Relaxed structures: CoNiSi4

The outermost plane of Co on both faces of a (11-20) film of CoNiSi4 was replaced by Ru, Ir or Pt. The film has 30 atoms in its cell. They relaxed, at the in-plane lattice that an earlier step gave it.

A (11-20) film of CoNiSi4, about 9 Å thick ({110} on the underlying cubic axes), relaxed in PBEsol:
30
Lattice="6.5405 0.0001 0 -2.1712 6.1553 0 0 0 20.5366" pbc="T T F"
Co 3.27 0 6.503
Si 5.493 0.707 6.456
Si 3.2 2.327 6.47
Ni -1.086 3.078 6.508
Si 1.169 3.828 6.47
Si -1.123 5.448 6.456
Si 2.215 0.771 8.349
Si 0.035 2.312 8.348
Si 4.334 3.844 8.348
Si 2.154 5.385 8.349
Ni 0 0 8.435
Co 2.185 3.078 8.419
Co 3.27 0 10.268
Si 5.41 0.764 10.268
Si 3.248 2.293 10.268
Ni -1.086 3.078 10.268
Si 1.122 3.862 10.268
Si -1.04 5.391 10.268
Ni 0 0 12.102
Co 2.185 3.078 12.117
Si 2.215 0.771 12.188
Si 0.035 2.312 12.189
Si 4.334 3.844 12.189
Si 2.154 5.385 12.188
Co 3.27 0 14.033
Ni -1.086 3.078 14.029
Si 5.493 0.707 14.081
Si 3.2 2.327 14.066
Si 1.169 3.828 14.066
Si -1.123 5.448 14.081

A (11-20) film of CoNiSi4, about 9 Å thick ({110} on the underlying cubic axes), with Ru for the outermost Co, relaxed in PBEsol:
30
Lattice="6.5405 0.0001 0 -2.1712 6.1553 0 0 0 20.6259" pbc="T T F"
Ru 3.27 0 6.384
Si 5.565 0.743 6.496
Si 3.216 2.4 6.524
Si 1.154 3.755 6.524
Si -1.196 5.412 6.496
Ni -1.086 3.078 6.563
Si 2.218 0.769 8.384
Si 0.04 2.305 8.408
Si 4.329 3.851 8.408
Si 2.151 5.386 8.384
Ni 0 0 8.486
Co 2.185 3.078 8.467
Co 3.27 0 10.313
Si 5.402 0.761 10.313
Si 3.245 2.283 10.313
Ni -1.086 3.078 10.313
Si 1.125 3.873 10.313
Si -1.033 5.395 10.313
Ni 0 0 12.14
Si 2.218 0.769 12.242
Si 0.04 2.305 12.218
Co 2.185 3.078 12.159
Si 4.329 3.851 12.218
Si 2.151 5.386 12.242
Si 5.565 0.743 14.13
Si 3.216 2.4 14.102
Ni -1.086 3.078 14.063
Si 1.154 3.755 14.102
Si -1.196 5.412 14.13
Ru 3.27 0 14.242

A (11-20) film of CoNiSi4, about 9 Å thick ({110} on the underlying cubic axes), with Ir for the outermost Co, relaxed in PBEsol:
30
Lattice="6.5405 0.0001 0 -2.1712 6.1553 0 0 0 20.6259" pbc="T T F"
Si 5.581 0.742 6.447
Si -1.212 5.413 6.447
Ir 3.27 0 6.483
Si 3.207 2.425 6.472
Ni -1.086 3.078 6.519
Si 1.162 3.731 6.472
Si 2.191 0.79 8.437
Si 0.033 2.313 8.385
Si 4.337 3.842 8.385
Si 2.178 5.366 8.437
Ni 0 0 8.475
Co 2.185 3.078 8.462
Co 3.27 0 10.313
Si 5.409 0.767 10.313
Si 3.252 2.295 10.313
Ni -1.086 3.078 10.313
Si 1.117 3.861 10.313
Si -1.04 5.389 10.313
Ni 0 0 12.15
Si 2.191 0.79 12.189
Si 0.033 2.313 12.241
Co 2.185 3.078 12.163
Si 4.337 3.842 12.241
Si 2.178 5.366 12.189
Ir 3.27 0 14.142
Ni -1.086 3.078 14.106
Si 5.581 0.742 14.179
Si 3.207 2.425 14.154
Si 1.162 3.731 14.154
Si -1.212 5.413 14.179

A (11-20) film of CoNiSi4, about 9 Å thick ({110} on the underlying cubic axes), with Pt for the outermost Co, relaxed in PBEsol:
30
Lattice="6.5405 0.0001 0 -2.1712 6.1553 0 0 0 20.6259" pbc="T T F"
Pt 3.27 0 6.445
Si 5.605 0.754 6.429
Si 3.207 2.455 6.441
Si 1.162 3.7 6.441
Si -1.236 5.402 6.429
Ni -1.086 3.078 6.496
Si 0.025 2.324 8.384
Co 2.185 3.078 8.445
Si 4.344 3.831 8.384
Ni 0 0 8.457
Si 2.172 0.805 8.458
Si 2.197 5.35 8.458
Co 3.27 0 10.313
Si 5.426 0.769 10.313
Si 3.248 2.313 10.313
Ni -1.086 3.078 10.313
Si 1.122 3.843 10.313
Si -1.057 5.387 10.313
Ni 0 0 12.169
Si 2.172 0.805 12.168
Si 0.025 2.324 12.242
Co 2.185 3.078 12.18
Si 4.344 3.831 12.242
Si 2.197 5.35 12.168
Ni -1.086 3.078 14.13
Pt 3.27 0 14.181
Si 5.605 0.754 14.197
Si 3.207 2.455 14.185
Si 1.162 3.7 14.185
Si -1.236 5.402 14.197
